Relaxed structures from a DFT study of interstitial Cu in C (Fd-3m)

They can include metastable forms and reference structures, such as a clean host or a free molecule. Learned potentials proposed many of the starting structures, and made any amorphous part.

A periodic cell (C128Cu, charge +1), relaxed in HSE06:
129
Lattice="7.1195 -7.1195 0 7.1195 0 7.1195 0 -7.1195 7.1195" pbc="T T T"
C 6.683 -5.786 1.348
C 4.895 -3.999 1.347
C 3.116 -2.227 1.334
C 1.336 -0.446 1.335
C 7.563 -8.454 2.226
C 5.784 -6.676 2.231
C 4.003 -4.895 2.231
C 2.226 -3.117 2.225
C 6.674 -7.564 3.116
C 4.895 -5.785 3.118
C 8.442 -5.786 3.107
C 3.117 -4.007 3.116
C 6.674 -4.006 3.116
C 1.336 -2.225 3.114
C 4.894 -2.238 3.108
C 3.066 -0.495 3.066
C 7.581 -10.217 4
C 9.327 -8.471 4.001
C 5.784 -8.449 4.004
C 4.004 -6.674 4.006
C 7.557 -6.676 4.004
C 2.23 -4.894 4.005
C 5.782 -4.896 4.006
C 4.003 -3.121 4.005
C 6.683 -9.332 4.894
C 4.895 -7.562 4.895
C 8.442 -7.573 4.894
C 3.119 -5.785 4.895
C 6.672 -5.785 4.895
C 10.106 -5.789 4.894
C 1.349 -3.997 4.895
C 4.895 -4.008 4.895
C 8.443 -3.998 4.895
C 3.107 -2.239 4.895
C 6.682 -2.237 4.896
C 4.891 -0.577 4.901
C 7.598 -12.003 5.795
C 5.793 -10.202 5.794
C 9.344 -10.236 5.785
C 7.562 -8.453 5.785
C 11.111 -8.49 5.796
C 4.003 -8.449 5.785
C 2.23 -6.675 5.785
C 5.783 -6.674 5.784
C 9.309 -6.685 5.795
C 4.004 -4.896 5.784
C 7.558 -4.895 5.785
C 5.784 -3.121 5.786
C 6.676 -11.124 6.675
C 4.895 -9.333 6.682
C 8.454 -9.345 6.674
C 3.117 -7.564 6.673
C 6.674 -7.564 6.674
C 10.233 -7.566 6.676
C 1.349 -5.785 6.683
C 4.895 -5.785 6.672
C 8.442 -5.785 6.682
C 3.116 -4.006 6.674
C 6.674 -4.006 6.673
C 10.191 -3.962 6.719
C 4.895 -2.239 6.683
C 8.456 -2.226 6.674
C 6.724 -0.494 6.724
C 12.018 -5.791 6.802
C 7.58 -13.799 7.581
C 5.793 -12.006 7.597
C 9.344 -12.015 7.564
C 4.001 -10.221 7.579
C 7.563 -10.233 7.566
C 11.123 -10.236 7.564
C 2.226 -8.454 7.563
C 5.783 -8.454 7.564
C 9.341 -8.456 7.566
C 12.907 -8.471 7.581
C 4.003 -6.675 7.558
C 7.562 -6.675 7.564
C 11.113 -6.686 7.598
C 5.784 -4.894 7.558
C 9.329 -4.892 7.579
C 7.563 -3.116 7.563
C 4.894 -7.572 8.442
C 3.107 -5.785 8.441
C 6.683 -5.784 8.442
C 4.896 -3.997 8.441
C 8.454 -11.125 8.455
C 6.674 -9.344 8.455
C 10.235 -9.345 8.455
C 8.454 -7.564 8.456
C 12.015 -7.573 8.468
C 10.228 -5.785 8.467
C 8.457 -4.005 8.453
C 6.676 -2.225 8.454
C 9.327 -13.799 9.328
C 7.562 -12.015 9.346
C 11.112 -12.003 9.31
C 5.783 -10.236 9.346
C 9.341 -10.234 9.344
C 12.907 -10.218 9.328
C 3.999 -8.471 9.328
C 7.562 -8.454 9.345
C 11.123 -8.454 9.346
C 5.791 -6.682 9.312
C 9.344 -6.675 9.346
C 7.58 -4.89 9.328
C 4.894 -5.779 10.1
C 10.235 -11.124 10.234
C 8.454 -9.344 10.236
C 12.015 -9.331 10.226
C 6.673 -7.563 10.236
C 10.236 -7.564 10.236
C 8.468 -5.784 10.227
C 6.726 -3.954 10.184
C 11.005 -13.902 11.022
C 13.011 -11.895 11.018
C 9.311 -12.006 11.115
C 7.562 -10.236 11.125
C 11.114 -10.202 11.114
C 5.791 -8.487 11.117
C 9.344 -8.454 11.125
C 7.595 -6.683 11.117
Cu 12.026 -12.914 11.995
C 12.02 -10.997 12.009
C 10.228 -9.332 12.014
C 8.467 -7.572 12.015
C 6.806 -5.78 12.017
C 9.329 -10.221 12.907
C 7.579 -8.47 12.908
C 13.003 -13.898 13.023
C 11.023 -11.919 13.005

A periodic cell (C128Cu, net moment 1 μB), relaxed in HSE06:
129
Lattice="7.1195 -7.1195 0 7.1195 0 7.1195 0 -7.1195 7.1195" pbc="T T T"
C 4.89 -4.021 1.335
C 1.349 -0.451 1.349
C 6.703 -5.797 1.364
C 3.114 -2.217 1.356
C 7.565 -8.462 2.233
C 5.787 -6.689 2.236
C 4.004 -4.904 2.224
C 2.223 -3.118 2.233
C 6.674 -7.571 3.121
C 4.896 -5.792 3.115
C 8.441 -5.782 3.102
C 3.119 -4.012 3.114
C 6.67 -4.012 3.109
C 1.336 -2.226 3.125
C 4.896 -2.237 3.111
C 3.121 -0.44 3.127
C 7.56 -10.242 4.006
C 5.774 -8.456 4
C 9.346 -8.454 4.012
C 4.003 -6.678 4
C 7.559 -6.676 4.004
C 2.233 -4.903 3.996
C 5.781 -4.901 4.002
C 4.004 -3.123 4.003
C 6.654 -9.346 4.892
C 4.889 -7.563 4.892
C 8.452 -7.563 4.895
C 3.119 -5.79 4.89
C 6.671 -5.788 4.893
C 10.141 -5.717 4.869
C 1.347 -4.007 4.888
C 4.895 -4.012 4.893
C 8.426 -3.991 4.887
C 3.115 -2.234 4.895
C 6.675 -2.237 4.893
C 4.907 -0.5 4.91
C 7.597 -12.03 5.764
C 5.716 -10.163 5.807
C 9.345 -10.241 5.779
C 7.555 -8.459 5.778
C 11.12 -8.475 5.787
C 3.986 -8.434 5.786
C 2.228 -6.68 5.781
C 5.78 -6.677 5.78
C 9.335 -6.659 5.783
C 4.004 -4.901 5.781
C 7.554 -4.894 5.781
C 5.783 -3.125 5.783
C 6.649 -11.146 6.654
C 8.447 -9.354 6.662
C 4.879 -9.305 6.705
C 3.111 -7.558 6.678
C 6.671 -7.568 6.669
C 10.238 -7.567 6.668
C 1.348 -5.795 6.676
C 4.895 -5.788 6.671
C 8.448 -5.782 6.675
C 3.117 -4.012 6.671
C 6.672 -4.011 6.674
C 10.137 -3.939 6.748
C 4.898 -2.242 6.679
C 8.439 -2.217 6.68
C 6.737 -0.521 6.706
C 12.16 -5.994 6.882
C 7.548 -10.25 7.543
C 9.338 -8.462 7.55
C 7.586 -13.812 7.58
C 5.809 -12.061 7.611
C 9.347 -12.022 7.561
C 3.989 -10.22 7.588
C 11.124 -10.245 7.561
C 2.224 -8.454 7.572
C 12.915 -8.49 7.585
C 5.775 -8.449 7.569
C 4.005 -6.677 7.563
C 7.564 -6.68 7.552
C 11.126 -6.721 7.599
C 5.785 -4.902 7.558
C 9.325 -4.893 7.582
C 7.561 -3.123 7.569
C 8.446 -11.133 8.439
C 6.668 -9.358 8.44
C 10.232 -9.35 8.442
C 4.899 -7.577 8.443
C 8.456 -7.573 8.44
C 6.684 -5.795 8.435
C 4.899 -4.011 8.45
C 12.013 -7.6 8.479
C 3.121 -5.786 8.455
C 10.24 -5.793 8.45
C 8.46 -4.013 8.454
C 6.677 -2.244 8.467
C 7.566 -12.023 9.346
C 11.135 -12.017 9.338
C 5.779 -10.246 9.336
C 9.332 -10.239 9.32
C 12.906 -10.246 9.344
C 7.563 -8.474 9.325
C 11.125 -8.465 9.341
C 5.791 -6.714 9.301
C 9.356 -6.682 9.328
C 7.595 -4.896 9.313
C 9.35 -13.793 9.351
C 4.007 -8.452 9.353
C 10.221 -11.115 10.21
C 8.449 -9.351 10.221
C 12.006 -9.335 10.216
C 6.686 -7.593 10.215
C 10.237 -7.568 10.225
C 4.944 -5.822 10.165
C 8.484 -5.801 10.211
C 6.719 -4.01 10.192
C 6.009 -5.055 10.893
C 11.135 -13.784 11.126
C 9.293 -12 11.085
C 7.55 -10.236 11.115
C 11.057 -10.145 11.059
C 5.789 -8.477 11.116
C 9.329 -8.443 11.114
C 7.631 -6.737 11.094
C 6.84 -5.849 11.937
C 10.184 -9.293 11.997
C 8.474 -7.587 12.006
C 11.728 -10.803 12.118
Cu 12.252 -12.406 12.396
C 10.792 -11.711 12.813
C 9.286 -10.189 12.913
C 7.582 -8.481 12.907
C 12.974 -13.967 12.99

A periodic cell (C128Cu, charge -1, net moment 2 μB), relaxed in HSE06:
129
Lattice="7.1195 -7.1195 0 7.1195 0 7.1195 0 -7.1195 7.1195" pbc="T T T"
C 4.892 -4.022 1.332
C 1.348 -0.45 1.348
C 6.706 -5.793 1.369
C 3.115 -2.222 1.35
C 7.565 -8.462 2.234
C 5.788 -6.689 2.238
C 4.004 -4.904 2.221
C 2.222 -3.118 2.229
C 6.674 -7.572 3.124
C 4.896 -5.792 3.115
C 8.443 -5.783 3.102
C 3.119 -4.012 3.111
C 6.671 -4.012 3.109
C 1.334 -2.229 3.124
C 4.897 -2.237 3.11
C 3.122 -0.445 3.122
C 7.556 -10.244 4.006
C 5.775 -8.457 4.004
C 9.346 -8.456 4.009
C 4.002 -6.678 4
C 7.561 -6.678 4.004
C 2.233 -4.902 3.994
C 5.781 -4.9 4.002
C 4.004 -3.123 4.002
C 6.655 -9.349 4.896
C 4.889 -7.562 4.894
C 8.454 -7.564 4.896
C 3.118 -5.789 4.891
C 6.672 -5.788 4.893
C 10.155 -5.724 4.868
C 1.347 -4.008 4.887
C 4.895 -4.011 4.892
C 8.427 -3.992 4.888
C 3.115 -2.235 4.895
C 6.675 -2.236 4.893
C 4.905 -0.5 4.911
C 7.597 -12.029 5.762
C 5.721 -10.171 5.807
C 9.345 -10.241 5.778
C 7.556 -8.459 5.778
C 11.119 -8.475 5.786
C 3.986 -8.434 5.786
C 2.227 -6.68 5.781
C 5.781 -6.678 5.78
C 9.34 -6.66 5.779
C 4.004 -4.901 5.781
C 7.555 -4.894 5.78
C 5.782 -3.124 5.784
C 6.653 -11.145 6.66
C 8.449 -9.354 6.664
C 4.883 -9.307 6.707
C 3.112 -7.558 6.677
C 6.672 -7.568 6.67
C 10.241 -7.564 6.668
C 1.347 -5.794 6.674
C 4.895 -5.789 6.672
C 8.451 -5.782 6.671
C 3.116 -4.012 6.671
C 6.673 -4.01 6.673
C 10.125 -3.937 6.722
C 4.897 -2.242 6.68
C 8.432 -2.209 6.678
C 6.733 -0.519 6.705
C 12.18 -6.005 6.906
C 7.553 -10.25 7.547
C 7.566 -6.679 7.549
C 7.585 -13.81 7.58
C 5.815 -12.063 7.615
C 9.346 -12.022 7.563
C 3.988 -10.227 7.581
C 11.124 -10.246 7.563
C 2.222 -8.454 7.571
C 5.775 -8.45 7.569
C 9.341 -8.46 7.55
C 12.912 -8.489 7.587
C 4.004 -6.677 7.563
C 11.132 -6.718 7.602
C 5.785 -4.902 7.558
C 9.326 -4.887 7.572
C 7.559 -3.119 7.569
C 8.449 -11.132 8.444
C 6.67 -9.358 8.441
C 10.233 -9.35 8.445
C 4.9 -7.58 8.44
C 8.457 -7.572 8.441
C 6.684 -5.797 8.434
C 10.241 -5.791 8.445
C 8.462 -4.013 8.449
C 12.008 -7.601 8.483
C 3.121 -5.787 8.455
C 4.899 -4.013 8.452
C 6.673 -2.244 8.468
C 7.57 -12.024 9.349
C 11.134 -12.019 9.339
C 5.779 -10.247 9.335
C 9.336 -10.241 9.325
C 12.903 -10.246 9.348
C 4.005 -8.455 9.348
C 7.563 -8.474 9.326
C 11.125 -8.468 9.346
C 5.788 -6.716 9.299
C 9.356 -6.678 9.325
C 7.593 -4.893 9.31
C 9.349 -13.795 9.351
C 10.226 -11.117 10.216
C 8.45 -9.35 10.223
C 12.003 -9.336 10.222
C 6.685 -7.592 10.214
C 10.234 -7.567 10.225
C 4.941 -5.826 10.162
C 8.482 -5.799 10.208
C 6.713 -4.014 10.189
C 5.999 -5.062 10.879
C 11.134 -13.79 11.122
C 9.298 -12.007 11.086
C 7.55 -10.237 11.116
C 11.059 -10.137 11.079
C 5.788 -8.476 11.117
C 9.325 -8.44 11.116
C 7.628 -6.732 11.093
C 6.838 -5.839 11.925
C 10.182 -9.29 11.996
C 8.47 -7.583 12.004
C 11.724 -10.782 12.144
Cu 12.282 -12.415 12.408
C 10.758 -11.698 12.772
C 9.28 -10.184 12.918
C 7.577 -8.477 12.909
C 12.962 -13.969 13.001

A periodic cell (C128Cu, charge -2, net moment 1 μB), relaxed in HSE06:
129
Lattice="7.1195 -7.1195 0 7.1195 0 7.1195 0 -7.1195 7.1195" pbc="T T T"
C 6.662 -5.764 1.313
C 4.889 -3.995 1.286
C 3.115 -2.207 1.31
C 1.326 -0.419 1.326
C 3.949 -4.923 2.135
C 7.553 -8.439 2.214
C 5.746 -6.687 2.172
C 2.22 -3.107 2.199
C 4.734 -5.928 2.942
C 6.654 -7.587 3.065
C 8.409 -5.758 3.113
C 3.108 -3.986 3.052
C 1.336 -2.217 3.094
C 4.893 -2.192 3.052
C 3.108 -0.432 3.094
Cu 5.433 -4.505 3.757
C 3.961 -6.708 3.949
C 3.985 -3.07 3.864
C 7.568 -10.232 3.983
C 5.758 -8.477 3.973
C 9.35 -8.457 3.985
C 7.527 -6.74 3.965
C 2.247 -4.88 3.977
C 6.473 -6.193 4.779
C 3.151 -2.246 4.838
C 6.668 -9.351 4.863
C 4.817 -7.642 4.869
C 8.451 -7.58 4.855
C 3.143 -5.774 4.871
C 10.212 -5.764 4.867
C 1.352 -4.002 4.866
C 8.491 -3.893 4.879
C 6.675 -2.192 4.885
C 4.889 -0.431 4.867
C 6.437 -4.931 5.17
C 5.239 -4.232 5.438
C 9.374 -10.241 5.746
C 9.303 -6.647 5.737
C 7.569 -12.004 5.755
C 5.777 -10.233 5.756
C 3.964 -8.48 5.756
C 7.562 -8.466 5.753
C 11.121 -8.446 5.75
C 5.681 -6.842 5.773
C 2.231 -6.655 5.76
C 4.04 -4.943 5.869
C 7.613 -4.601 5.861
C 5.841 -3.019 5.934
C 6.675 -11.118 6.64
C 4.881 -9.346 6.644
C 8.467 -9.347 6.63
C 6.647 -7.597 6.649
C 10.213 -7.548 6.626
C 12.003 -5.771 6.64
C 8.401 -5.721 6.615
C 10.224 -3.981 6.642
C 3.109 -7.556 6.66
C 4.883 -5.86 6.724
C 1.342 -5.769 6.65
C 3.137 -4.011 6.664
C 4.892 -2.174 6.689
C 8.469 -2.173 6.675
C 6.672 -0.417 6.656
C 6.762 -3.836 6.835
C 7.558 -13.767 7.546
C 5.777 -12.003 7.531
C 9.357 -12 7.536
C 3.998 -10.226 7.534
C 7.572 -10.223 7.518
C 5.781 -8.452 7.53
C 9.335 -8.441 7.523
C 11.1 -6.666 7.514
C 7.529 -6.645 7.51
C 9.309 -4.873 7.515
C 11.124 -10.218 7.553
C 2.225 -8.42 7.553
C 12.895 -8.423 7.553
C 3.995 -6.694 7.582
C 5.811 -4.88 7.599
C 7.608 -3.02 7.647
C 8.478 -11.12 8.402
C 6.673 -9.306 8.382
C 10.229 -9.332 8.427
C 4.892 -7.562 8.438
C 12.008 -7.562 8.407
C 8.437 -7.538 8.402
C 3.105 -5.778 8.448
C 10.186 -5.767 8.371
C 6.677 -5.772 8.453
C 4.894 -3.996 8.45
C 8.463 -3.973 8.452
C 6.679 -2.179 8.471
C 9.322 -13.77 9.345
C 7.578 -11.968 9.294
C 11.112 -12.003 9.333
C 5.821 -10.174 9.258
C 9.339 -10.214 9.312
C 12.9 -10.222 9.332
C 4.008 -8.428 9.311
C 7.558 -8.423 9.296
C 11.11 -8.447 9.312
C 5.78 -6.666 9.329
C 9.323 -6.661 9.294
C 7.571 -4.88 9.333
C 6.842 -10.94 10.045
C 10.217 -11.111 10.213
C 8.469 -9.288 10.202
C 11.999 -9.348 10.206
C 10.199 -7.57 10.203
C 6.673 -7.55 10.211
C 4.887 -5.774 10.216
C 8.462 -5.77 10.211
C 6.675 -3.996 10.217
C 11.11 -13.778 11.103
C 9.315 -11.985 11.117
C 12.898 -12.004 11.102
C 7.599 -10.156 11.063
C 11.107 -10.227 11.099
C 5.776 -8.442 11.099
C 9.335 -8.431 11.087
C 7.565 -6.658 11.099
C 12.004 -11.116 11.987
C 10.221 -9.329 11.99
C 8.457 -7.541 11.991
C 6.674 -5.772 11.989
C 12.897 -13.778 12.877
C 11.109 -12 12.875
C 9.36 -10.178 12.88
C 7.566 -8.419 12.887

A periodic cell (C128Cu, charge -3), relaxed in HSE06:
129
Lattice="7.1195 -7.1195 0 7.1195 0 7.1195 0 -7.1195 7.1195" pbc="T T T"
C 6.662 -5.762 1.316
C 4.887 -3.995 1.289
C 3.112 -2.207 1.311
C 1.323 -0.421 1.326
C 3.95 -4.921 2.145
C 7.548 -8.441 2.211
C 5.746 -6.679 2.182
C 2.216 -3.107 2.197
C 4.733 -5.916 2.951
C 6.658 -7.585 3.069
C 8.409 -5.763 3.117
C 3.107 -3.974 3.06
C 1.333 -2.216 3.093
C 4.883 -2.189 3.055
C 3.105 -0.432 3.094
Cu 5.46 -4.47 3.724
C 3.955 -3.037 3.862
C 7.566 -10.231 3.984
C 5.76 -8.476 3.975
C 9.346 -8.457 3.989
C 3.969 -6.7 3.955
C 7.53 -6.747 3.974
C 2.247 -4.878 3.978
C 8.456 -7.583 4.849
C 6.528 -6.225 4.829
C 3.143 -2.238 4.829
C 6.669 -9.353 4.865
C 4.824 -7.637 4.877
C 3.142 -5.775 4.871
C 10.211 -5.765 4.867
C 1.352 -4.001 4.866
C 8.488 -3.891 4.88
C 6.672 -2.192 4.88
C 4.887 -0.431 4.868
C 6.432 -4.948 5.149
C 5.245 -4.259 5.429
C 9.375 -10.24 5.746
C 11.117 -8.445 5.749
C 9.297 -6.646 5.734
C 7.568 -12.003 5.756
C 5.777 -10.233 5.757
C 3.966 -8.482 5.757
C 7.563 -8.469 5.755
C 5.696 -6.852 5.783
C 2.23 -6.655 5.76
C 4.045 -4.949 5.862
C 7.602 -4.597 5.854
C 5.833 -3.033 5.92
C 6.674 -11.118 6.642
C 4.881 -9.348 6.647
C 8.468 -9.349 6.63
C 10.211 -7.545 6.626
C 12.001 -5.771 6.642
C 8.391 -5.72 6.607
C 10.221 -3.982 6.643
C 3.109 -7.558 6.659
C 6.644 -7.607 6.66
C 4.887 -5.865 6.723
C 1.341 -5.77 6.651
C 3.142 -4.015 6.657
C 4.891 -2.179 6.681
C 8.465 -2.174 6.674
C 6.67 -0.418 6.656
C 6.756 -3.839 6.826
C 7.556 -13.767 7.548
C 5.776 -12.002 7.533
C 9.36 -12 7.531
C 3.995 -10.228 7.534
C 7.573 -10.225 7.52
C 11.125 -10.22 7.548
C 5.782 -8.459 7.537
C 9.335 -8.44 7.524
C 12.892 -8.424 7.55
C 11.098 -6.663 7.517
C 7.526 -6.647 7.508
C 9.305 -4.873 7.514
C 2.222 -8.421 7.551
C 3.997 -6.696 7.58
C 5.811 -4.882 7.597
C 7.603 -3.022 7.643
C 8.482 -11.122 8.4
C 6.67 -9.31 8.386
C 10.232 -9.332 8.425
C 4.891 -7.563 8.438
C 12.01 -7.558 8.41
C 8.437 -7.536 8.403
C 3.105 -5.78 8.446
C 10.183 -5.761 8.374
C 4.895 -3.997 8.448
C 8.459 -3.972 8.449
C 6.676 -5.773 8.453
C 6.679 -2.18 8.467
C 9.32 -13.77 9.346
C 7.583 -11.968 9.295
C 11.111 -12.003 9.332
C 5.819 -10.175 9.262
C 9.343 -10.213 9.311
C 12.899 -10.222 9.331
C 4.008 -8.424 9.309
C 7.559 -8.422 9.296
C 11.112 -8.444 9.313
C 5.779 -6.666 9.329
C 9.325 -6.659 9.296
C 7.569 -4.88 9.332
C 6.863 -10.929 10.034
C 10.216 -11.112 10.213
C 8.473 -9.285 10.202
C 12 -9.346 10.207
C 10.205 -7.565 10.209
C 6.672 -7.549 10.211
C 4.886 -5.774 10.216
C 8.463 -5.768 10.211
C 6.674 -3.995 10.216
C 11.108 -13.778 11.103
C 9.312 -11.986 11.119
C 12.898 -12.004 11.102
C 7.603 -10.152 11.061
C 11.107 -10.227 11.1
C 5.774 -8.441 11.097
C 9.338 -8.428 11.086
C 7.564 -6.656 11.098
C 12.003 -11.117 11.988
C 10.221 -9.329 11.991
C 8.457 -7.541 11.99
C 6.674 -5.772 11.99
C 12.895 -13.777 12.877
C 11.106 -12 12.876
C 9.358 -10.178 12.879
C 7.563 -8.42 12.884

A periodic cell (C128Cu, charge +1), relaxed in DD-RSH-CAM:
129
Lattice="7.1195 -7.1195 0 7.1195 0 7.1195 0 -7.1195 7.1195" pbc="T T T"
C 6.683 -5.786 1.348
C 4.896 -3.999 1.348
C 3.117 -2.226 1.334
C 1.336 -0.446 1.335
C 7.563 -8.454 2.226
C 5.784 -6.676 2.232
C 4.003 -4.895 2.231
C 2.226 -3.117 2.226
C 6.674 -7.563 3.116
C 4.895 -5.785 3.118
C 8.442 -5.785 3.107
C 3.117 -4.007 3.117
C 6.674 -4.006 3.117
C 1.337 -2.225 3.115
C 4.895 -2.238 3.108
C 3.067 -0.494 3.067
C 7.58 -10.217 4
C 9.327 -8.471 4.001
C 5.784 -8.448 4.004
C 4.004 -6.674 4.006
C 7.557 -6.676 4.005
C 2.23 -4.894 4.005
C 5.782 -4.896 4.006
C 4.003 -3.121 4.005
C 6.683 -9.332 4.894
C 4.895 -7.562 4.895
C 8.441 -7.573 4.895
C 3.119 -5.785 4.895
C 6.672 -5.785 4.895
C 10.105 -5.789 4.894
C 1.349 -3.997 4.895
C 4.895 -4.008 4.895
C 8.442 -3.998 4.895
C 3.107 -2.239 4.896
C 6.682 -2.238 4.896
C 4.891 -0.578 4.901
C 7.598 -12.004 5.795
C 5.793 -10.202 5.793
C 9.344 -10.236 5.785
C 7.561 -8.453 5.784
C 11.112 -8.49 5.796
C 4.003 -8.449 5.785
C 2.23 -6.675 5.785
C 5.782 -6.674 5.784
C 9.309 -6.685 5.794
C 4.004 -4.896 5.784
C 7.557 -4.895 5.785
C 5.784 -3.121 5.786
C 6.675 -11.125 6.675
C 4.896 -9.333 6.681
C 8.454 -9.345 6.674
C 3.117 -7.563 6.673
C 6.674 -7.564 6.674
C 10.234 -7.566 6.676
C 1.349 -5.785 6.682
C 4.895 -5.785 6.671
C 8.442 -5.785 6.682
C 3.116 -4.006 6.674
C 6.674 -4.007 6.673
C 10.192 -3.962 6.718
C 4.895 -2.239 6.683
C 8.457 -2.226 6.674
C 6.723 -0.493 6.723
C 12.018 -5.791 6.802
C 7.579 -13.799 7.581
C 5.792 -12.007 7.597
C 9.344 -12.015 7.564
C 4.001 -10.221 7.579
C 7.563 -10.234 7.566
C 11.123 -10.236 7.564
C 2.226 -8.454 7.563
C 5.782 -8.454 7.564
C 9.341 -8.456 7.566
C 12.906 -8.471 7.581
C 4.003 -6.675 7.558
C 7.562 -6.674 7.563
C 11.114 -6.686 7.598
C 5.784 -4.894 7.558
C 9.329 -4.893 7.579
C 7.563 -3.117 7.563
C 4.895 -7.572 8.442
C 3.108 -5.785 8.441
C 6.683 -5.784 8.441
C 4.896 -3.997 8.441
C 8.454 -11.126 8.455
C 6.674 -9.344 8.455
C 10.235 -9.345 8.455
C 8.454 -7.564 8.455
C 12.015 -7.573 8.468
C 10.228 -5.786 8.468
C 8.457 -4.005 8.453
C 6.676 -2.225 8.454
C 9.327 -13.798 9.329
C 7.561 -12.015 9.346
C 11.113 -12.004 9.31
C 5.782 -10.236 9.346
C 9.341 -10.234 9.344
C 12.907 -10.218 9.328
C 4 -8.471 9.329
C 7.562 -8.454 9.345
C 11.123 -8.454 9.346
C 5.791 -6.682 9.311
C 9.344 -6.675 9.346
C 7.58 -4.891 9.328
C 4.894 -5.779 10.099
C 10.235 -11.125 10.234
C 8.454 -9.344 10.236
C 12.015 -9.331 10.226
C 6.673 -7.562 10.237
C 10.236 -7.564 10.236
C 8.468 -5.784 10.227
C 6.725 -3.955 10.185
C 11.007 -13.9 11.023
C 13.01 -11.897 11.019
C 9.31 -12.006 11.116
C 7.561 -10.236 11.125
C 11.114 -10.202 11.114
C 5.79 -8.487 11.118
C 9.344 -8.454 11.125
C 7.595 -6.682 11.117
Cu 12.025 -12.913 11.997
C 12.02 -10.996 12.009
C 10.228 -9.332 12.014
C 8.468 -7.572 12.015
C 6.807 -5.78 12.016
C 9.329 -10.221 12.907
C 7.579 -8.47 12.908
C 13.002 -13.897 13.021
C 11.023 -11.92 13.004

A periodic cell (C128Cu, net moment 1 μB), relaxed in DD-RSH-CAM:
129
Lattice="7.1195 -7.1195 0 7.1195 0 7.1195 0 -7.1195 7.1195" pbc="T T T"
C 4.89 -4.021 1.335
C 1.349 -0.45 1.348
C 6.702 -5.796 1.363
C 3.114 -2.217 1.355
C 7.565 -8.462 2.233
C 5.787 -6.689 2.236
C 4.003 -4.904 2.224
C 2.223 -3.118 2.232
C 6.674 -7.571 3.121
C 4.896 -5.792 3.115
C 8.442 -5.781 3.103
C 3.119 -4.011 3.114
C 6.67 -4.012 3.109
C 1.337 -2.226 3.124
C 4.896 -2.236 3.112
C 3.122 -0.439 3.128
C 7.56 -10.242 4.005
C 5.774 -8.456 4
C 9.346 -8.453 4.012
C 4.003 -6.678 4
C 7.559 -6.676 4.004
C 2.233 -4.902 3.996
C 5.781 -4.901 4.002
C 4.004 -3.123 4.003
C 6.653 -9.347 4.891
C 4.889 -7.562 4.892
C 8.452 -7.563 4.895
C 3.119 -5.789 4.89
C 6.671 -5.788 4.893
C 10.143 -5.716 4.87
C 1.347 -4.007 4.887
C 4.895 -4.012 4.893
C 8.426 -3.992 4.887
C 3.115 -2.234 4.896
C 6.675 -2.237 4.893
C 4.907 -0.499 4.912
C 7.596 -12.03 5.762
C 5.714 -10.164 5.806
C 9.344 -10.241 5.778
C 7.555 -8.459 5.777
C 11.119 -8.475 5.787
C 3.986 -8.434 5.786
C 2.228 -6.68 5.781
C 5.78 -6.677 5.78
C 9.335 -6.658 5.783
C 4.004 -4.901 5.781
C 7.554 -4.894 5.781
C 5.782 -3.125 5.783
C 6.647 -11.147 6.653
C 8.446 -9.355 6.662
C 4.88 -9.306 6.705
C 3.111 -7.558 6.677
C 6.671 -7.568 6.669
C 10.237 -7.567 6.669
C 1.347 -5.795 6.675
C 4.895 -5.788 6.671
C 8.448 -5.782 6.675
C 3.116 -4.012 6.67
C 6.672 -4.011 6.674
C 10.14 -3.941 6.747
C 4.898 -2.242 6.679
C 8.439 -2.218 6.679
C 6.737 -0.521 6.706
C 12.154 -5.993 6.881
C 7.547 -10.251 7.543
C 7.586 -13.811 7.579
C 5.807 -12.062 7.61
C 9.346 -12.021 7.561
C 3.989 -10.22 7.587
C 11.123 -10.245 7.561
C 2.224 -8.454 7.572
C 9.338 -8.462 7.55
C 12.914 -8.49 7.585
C 5.774 -8.449 7.569
C 4.005 -6.676 7.563
C 7.564 -6.68 7.552
C 11.125 -6.721 7.6
C 5.785 -4.902 7.558
C 9.326 -4.893 7.581
C 7.561 -3.123 7.568
C 8.445 -11.133 8.439
C 6.667 -9.358 8.44
C 10.232 -9.35 8.443
C 4.899 -7.577 8.443
C 8.456 -7.573 8.441
C 6.685 -5.795 8.435
C 4.899 -4.011 8.45
C 12.012 -7.601 8.479
C 3.122 -5.786 8.455
C 10.24 -5.793 8.451
C 8.462 -4.013 8.453
C 6.677 -2.244 8.466
C 7.566 -12.024 9.346
C 11.136 -12.016 9.338
C 5.778 -10.246 9.337
C 9.332 -10.239 9.321
C 12.906 -10.246 9.344
C 7.563 -8.475 9.325
C 11.125 -8.466 9.341
C 5.79 -6.713 9.302
C 9.355 -6.682 9.328
C 7.596 -4.896 9.312
C 9.35 -13.792 9.351
C 4.007 -8.451 9.353
C 10.221 -11.116 10.21
C 8.449 -9.351 10.222
C 12.006 -9.336 10.216
C 6.686 -7.593 10.215
C 10.237 -7.568 10.225
C 4.946 -5.82 10.166
C 8.484 -5.8 10.211
C 6.721 -4.01 10.189
C 6.01 -5.052 10.89
C 11.136 -13.782 11.127
C 9.294 -12 11.086
C 7.55 -10.236 11.116
C 11.058 -10.146 11.061
C 5.789 -8.476 11.117
C 9.328 -8.443 11.115
C 7.63 -6.736 11.095
C 6.839 -5.848 11.934
C 10.184 -9.292 11.996
C 8.474 -7.586 12.005
C 11.727 -10.803 12.119
Cu 12.258 -12.409 12.397
C 10.799 -11.713 12.815
C 9.287 -10.189 12.913
C 7.581 -8.481 12.908
C 12.972 -13.967 12.994
